Relaxed structures: Ba4Ti3O10

In Ba4Ti3O10, one Ti atom in 6 (site 1 of 2) was replaced by V, Zr or Hf. All runs used one cell of 34 atoms, in which the atoms and the lattice relaxed.

Ba4Ti3O10 (Fmm2), relaxed in HSE06:
{"group": "Fmm2", "cell": {"a": 5.691, "b": 29.031, "c": 5.719}, "sites": [["Ba", "8c", 0, 0.0676, 0.9995], ["Ba", "8c", 0, 0.2013, 0.0008], ["O", "8c", 0, 0.068, 0.5172], ["O", "8c", 0, 0.2032, 0.5163], ["O", "8d", 0.2427, 0, 0.2709], ["O", "16e", 0.2436, 0.1369, 0.2684], ["Ti", "4a", 0, 0, 0.4844], ["Ti", "8c", 0, 0.1373, 0.4869]]}

Ba4Ti3O10 (Fmm2), relaxed in r2SCAN+D3(BJ)-ATM:
{"group": "Fmm2", "cell": {"a": 5.68, "b": 29.117, "c": 5.697}, "sites": [["Ba", "8c", 0, 0.0677, 0.0015], ["Ba", "8c", 0, 0.2017, 0.0029], ["O", "8c", 0, 0.0681, 0.5156], ["O", "8c", 0, 0.2037, 0.5147], ["O", "8d", 0.2448, 0, 0.2687], ["O", "16e", 0.2454, 0.137, 0.2665], ["Ti", "4a", 0, 0, 0.4878], ["Ti", "8c", 0, 0.1374, 0.4903]]}

V substituting for Ti (site 1 of 2) in Ba4Ti3O10 (Fmm2), 1 in 6, spin-polarized, relaxed in HSE06:
{"group": "Amm2", "cell": {"a": 5.691, "b": 28.935, "c": 5.715}, "sites": [["Ba", "4d", 0, 0.066, 0.9975], ["Ba", "4d", 0, 0.2007, 0.9978], ["Ba", "4e", 0.5, 0.0659, 0.5012], ["Ba", "4e", 0.5, 0.2011, 0.4999], ["O", "4c", 0.2441, 0, 0.7375], ["O", "4c", 0.2612, 0, 0.2314], ["O", "4d", 0, 0.0643, 0.4819], ["O", "4d", 0, 0.2031, 0.4852], ["O", "4e", 0.5, 0.0689, 0.9837], ["O", "4e", 0.5, 0.203, 0.9822], ["O", "8f", 0.2419, 0.1363, 0.729], ["O", "8f", 0.2547, 0.1366, 0.2328], ["Ti", "2b", 0.5, 0, 0.0112], ["Ti", "4d", 0, 0.138, 0.511], ["Ti", "4e", 0.5, 0.1363, 0.015], ["V", "2a", 0, 0, 0.5112]]}

V substituting for Ti (site 1 of 2) in Ba4Ti3O10 (Fmm2), 1 in 6, spin-polarized, relaxed in PBEsol:
{"group": "Amm2", "cell": {"a": 5.611, "b": 29.038, "c": 5.615}, "sites": [["Ba", "4d", 0, 0.0671, 0.9946], ["Ba", "4d", 0, 0.2014, 0.994], ["Ba", "4e", 0.5, 0.0671, 0.4945], ["Ba", "4e", 0.5, 0.2014, 0.4941], ["O", "4c", 0.2435, 0, 0.7357], ["O", "4c", 0.25, 0, 0.2418], ["O", "4d", 0, 0.0664, 0.489], ["O", "4d", 0, 0.2038, 0.489], ["O", "4e", 0.5, 0.0679, 0.9879], ["O", "4e", 0.5, 0.204, 0.9885], ["O", "8f", 0.2482, 0.1366, 0.7371], ["O", "8f", 0.251, 0.1366, 0.2375], ["Ti", "2b", 0.5, 0, 0.0006], ["Ti", "4d", 0, 0.1374, 0.5003], ["Ti", "4e", 0.5, 0.1372, 0.0003], ["V", "2a", 0, 0, 0.4996]]}

V substituting for Ti (site 1 of 2) in Ba4Ti3O10 (Fmm2), 1 in 6, spin-polarized, relaxed in r2SCAN:
{"group": "Amm2", "cell": {"a": 5.699, "b": 29.068, "c": 5.716}, "sites": [["Ba", "4d", 0, 0.066, 0.9967], ["Ba", "4d", 0, 0.201, 0.9968], ["Ba", "4e", 0.5, 0.066, 0.4993], ["Ba", "4e", 0.5, 0.2014, 0.4982], ["O", "4c", 0.2455, 0, 0.7389], ["O", "4c", 0.2594, 0, 0.2335], ["O", "4d", 0, 0.0645, 0.4834], ["O", "4d", 0, 0.2035, 0.4861], ["O", "4e", 0.5, 0.069, 0.9846], ["O", "4e", 0.5, 0.2033, 0.9832], ["O", "8f", 0.2431, 0.1364, 0.7305], ["O", "8f", 0.2536, 0.1366, 0.2339], ["Ti", "2b", 0.5, 0, 0.0079], ["Ti", "4d", 0, 0.138, 0.5094], ["Ti", "4e", 0.5, 0.1364, 0.0125], ["V", "2a", 0, 0, 0.5079]]}

V substituting for Ti (site 1 of 2) in Ba4Ti3O10 (Fmm2), 1 in 6, spin-polarized, relaxed in r2SCAN+D3(BJ)-ATM:
{"group": "Amm2", "cell": {"a": 5.676, "b": 29.03, "c": 5.688}, "sites": [["Ba", "4d", 0, 0.0661, 0.9957], ["Ba", "4d", 0, 0.2012, 0.9961], ["Ba", "4e", 0.5, 0.0661, 0.498], ["Ba", "4e", 0.5, 0.2016, 0.4972], ["O", "4c", 0.2468, 0, 0.7397], ["O", "4c", 0.2578, 0, 0.2347], ["O", "4d", 0, 0.0646, 0.4848], ["O", "4d", 0, 0.2036, 0.487], ["O", "4e", 0.5, 0.069, 0.9858], ["O", "4e", 0.5, 0.2035, 0.9845], ["O", "8f", 0.2441, 0.1364, 0.7317], ["O", "8f", 0.2527, 0.1367, 0.235], ["Ti", "2b", 0.5, 0, 0.0049], ["Ti", "4d", 0, 0.1381, 0.5073], ["Ti", "4e", 0.5, 0.1364, 0.0101], ["V", "2a", 0, 0, 0.5048]]}

Zr substituting for Ti (site 1 of 2) in Ba4Ti3O10 (Fmm2), 1 in 6, relaxed in HSE06:
{"group": "Amm2", "cell": {"a": 5.723, "b": 29.254, "c": 5.744}, "sites": [["Ba", "4d", 0, 0.0692, 0.9962], ["Ba", "4d", 0, 0.2017, 0.0011], ["Ba", "4e", 0.5, 0.0693, 0.4975], ["Ba", "4e", 0.5, 0.2019, 0.5004], ["O", "4c", 0.2571, 0, 0.7474], ["O", "4c", 0.2585, 0, 0.2315], ["O", "4d", 0, 0.0715, 0.4834], ["O", "4d", 0, 0.2043, 0.4823], ["O", "4e", 0.5, 0.0691, 0.9862], ["O", "4e", 0.5, 0.2036, 0.9833], ["O", "8f", 0.2429, 0.1381, 0.7313], ["O", "8f", 0.2574, 0.138, 0.2312], ["Ti", "2b", 0.5, 0, 0.9941], ["Ti", "4d", 0, 0.1391, 0.5156], ["Ti", "4e", 0.5, 0.1381, 0.0153], ["Zr", "2a", 0, 0, 0.4933]]}

Zr substituting for Ti (site 1 of 2) in Ba4Ti3O10 (Fmm2), 1 in 6, relaxed in PBEsol:
{"group": "Amm2", "cell": {"a": 5.692, "b": 29.16, "c": 5.705}, "sites": [["Ba", "4d", 0, 0.0695, 0.0046], ["Ba", "4d", 0, 0.2019, 0.0008], ["Ba", "4e", 0.5, 0.0696, 0.5037], ["Ba", "4e", 0.5, 0.2021, 0.5015], ["O", "4c", 0.2574, 0, 0.252], ["O", "4c", 0.2582, 0, 0.7678], ["O", "4d", 0, 0.0717, 0.516], ["O", "4d", 0, 0.2052, 0.5167], ["O", "4e", 0.5, 0.0694, 0.0133], ["O", "4e", 0.5, 0.2045, 0.0159], ["O", "8f", 0.2454, 0.1383, 0.2659], ["O", "8f", 0.2548, 0.1382, 0.7659], ["Ti", "2b", 0.5, 0, 0.0069], ["Ti", "4d", 0, 0.1395, 0.4888], ["Ti", "4e", 0.5, 0.1384, 0.989], ["Zr", "2a", 0, 0, 0.5073]]}

Zr substituting for Ti (site 1 of 2) in Ba4Ti3O10 (Fmm2), 1 in 6, relaxed in r2SCAN:
{"group": "Amm2", "cell": {"a": 5.738, "b": 29.365, "c": 5.756}, "sites": [["Ba", "4d", 0, 0.0693, 0.9958], ["Ba", "4d", 0, 0.2019, 0], ["Ba", "4e", 0.5, 0.0694, 0.4969], ["Ba", "4e", 0.5, 0.2021, 0.4993], ["O", "4c", 0.2571, 0, 0.7476], ["O", "4c", 0.2584, 0, 0.2319], ["O", "4d", 0, 0.0715, 0.4838], ["O", "4d", 0, 0.2046, 0.483], ["O", "4e", 0.5, 0.0692, 0.9865], ["O", "4e", 0.5, 0.2039, 0.9838], ["O", "8f", 0.2438, 0.1381, 0.7322], ["O", "8f", 0.2566, 0.138, 0.2321], ["Ti", "2b", 0.5, 0, 0.9937], ["Ti", "4d", 0, 0.1391, 0.5143], ["Ti", "4e", 0.5, 0.1381, 0.0141], ["Zr", "2a", 0, 0, 0.4931]]}

Zr substituting for Ti (site 1 of 2) in Ba4Ti3O10 (Fmm2), 1 in 6, relaxed in r2SCAN+D3(BJ)-ATM:
{"group": "Amm2", "cell": {"a": 5.72, "b": 29.308, "c": 5.735}, "sites": [["Ba", "4d", 0, 0.0694, 0.9954], ["Ba", "4d", 0, 0.2021, 0.9992], ["Ba", "4e", 0.5, 0.0695, 0.4963], ["Ba", "4e", 0.5, 0.2023, 0.4986], ["O", "4c", 0.2572, 0, 0.748], ["O", "4c", 0.2584, 0, 0.2322], ["O", "4d", 0, 0.0716, 0.4844], ["O", "4d", 0, 0.2048, 0.4836], ["O", "4e", 0.5, 0.0692, 0.9869], ["O", "4e", 0.5, 0.2041, 0.9844], ["O", "8f", 0.2444, 0.1381, 0.7329], ["O", "8f", 0.2559, 0.1381, 0.2328], ["Ti", "2b", 0.5, 0, 0.9932], ["Ti", "4d", 0, 0.1392, 0.5129], ["Ti", "4e", 0.5, 0.1382, 0.0127], ["Zr", "2a", 0, 0, 0.4927]]}

Hf substituting for Ti (site 1 of 2) in Ba4Ti3O10 (Fmm2), 1 in 6, relaxed in HSE06:
{"group": "Amm2", "cell": {"a": 5.717, "b": 29.252, "c": 5.737}, "sites": [["Ba", "4d", 0, 0.0691, 0.0041], ["Ba", "4d", 0, 0.2017, 0.9993], ["Ba", "4e", 0.5, 0.0692, 0.5028], ["Ba", "4e", 0.5, 0.2018, 0.4998], ["Hf", "2a", 0, 0, 0.5072], ["O", "4c", 0.2565, 0, 0.2529], ["O", "4c", 0.2579, 0, 0.7675], ["O", "4d", 0, 0.0712, 0.516], ["O", "4d", 0, 0.2041, 0.5173], ["O", "4e", 0.5, 0.069, 0.0136], ["O", "4e", 0.5, 0.2035, 0.0165], ["O", "8f", 0.2432, 0.138, 0.2685], ["O", "8f", 0.2572, 0.1379, 0.7687], ["Ti", "2b", 0.5, 0, 0.0064], ["Ti", "4d", 0, 0.1389, 0.485], ["Ti", "4e", 0.5, 0.1381, 0.9851]]}

Hf substituting for Ti (site 1 of 2) in Ba4Ti3O10 (Fmm2), 1 in 6, relaxed in PBEsol:
{"group": "Amm2", "cell": {"a": 5.685, "b": 29.154, "c": 5.696}, "sites": [["Ba", "4d", 0, 0.0694, 0.9951], ["Ba", "4d", 0, 0.2018, 0.9987], ["Ba", "4e", 0.5, 0.0694, 0.496], ["Ba", "4e", 0.5, 0.202, 0.4982], ["Hf", "2a", 0, 0, 0.4924], ["O", "4c", 0.2565, 0, 0.7473], ["O", "4c", 0.2574, 0, 0.2332], ["O", "4d", 0, 0.0713, 0.4848], ["O", "4d", 0, 0.2051, 0.4838], ["O", "4e", 0.5, 0.0693, 0.987], ["O", "4e", 0.5, 0.2045, 0.9845], ["O", "8f", 0.2457, 0.1382, 0.7343], ["O", "8f", 0.2545, 0.1381, 0.2343], ["Ti", "2b", 0.5, 0, 0.9929], ["Ti", "4d", 0, 0.1393, 0.5103], ["Ti", "4e", 0.5, 0.1383, 0.0102]]}

Hf substituting for Ti (site 1 of 2) in Ba4Ti3O10 (Fmm2), 1 in 6, relaxed in r2SCAN:
{"group": "Amm2", "cell": {"a": 5.729, "b": 29.357, "c": 5.745}, "sites": [["Ba", "4d", 0, 0.0692, 0.9954], ["Ba", "4d", 0, 0.2019, 0.9995], ["Ba", "4e", 0.5, 0.0692, 0.4965], ["Ba", "4e", 0.5, 0.202, 0.499], ["Hf", "2a", 0, 0, 0.4927], ["O", "4c", 0.256, 0, 0.7468], ["O", "4c", 0.2574, 0, 0.2332], ["O", "4d", 0, 0.071, 0.4846], ["O", "4d", 0, 0.2044, 0.4835], ["O", "4e", 0.5, 0.069, 0.9868], ["O", "4e", 0.5, 0.2038, 0.9842], ["O", "8f", 0.2441, 0.1379, 0.7324], ["O", "8f", 0.2562, 0.1379, 0.2323], ["Ti", "2b", 0.5, 0, 0.9934], ["Ti", "4d", 0, 0.1389, 0.5135], ["Ti", "4e", 0.5, 0.138, 0.0133]]}

Hf substituting for Ti (site 1 of 2) in Ba4Ti3O10 (Fmm2), 1 in 6, relaxed in r2SCAN+D3(BJ)-ATM:
{"group": "Amm2", "cell": {"a": 5.712, "b": 29.299, "c": 5.725}, "sites": [["Ba", "4d", 0, 0.0693, 0.995], ["Ba", "4d", 0, 0.202, 0.9988], ["Ba", "4e", 0.5, 0.0693, 0.496], ["Ba", "4e", 0.5, 0.2022, 0.4983], ["Hf", "2a", 0, 0, 0.4924], ["O", "4c", 0.2562, 0, 0.7472], ["O", "4c", 0.2574, 0, 0.2334], ["O", "4d", 0, 0.0711, 0.4851], ["O", "4d", 0, 0.2046, 0.4841], ["O", "4e", 0.5, 0.0691, 0.9872], ["O", "4e", 0.5, 0.204, 0.9848], ["O", "8f", 0.2447, 0.138, 0.7331], ["O", "8f", 0.2555, 0.1379, 0.233], ["Ti", "2b", 0.5, 0, 0.993], ["Ti", "4d", 0, 0.1389, 0.5121], ["Ti", "4e", 0.5, 0.1381, 0.0119]]}
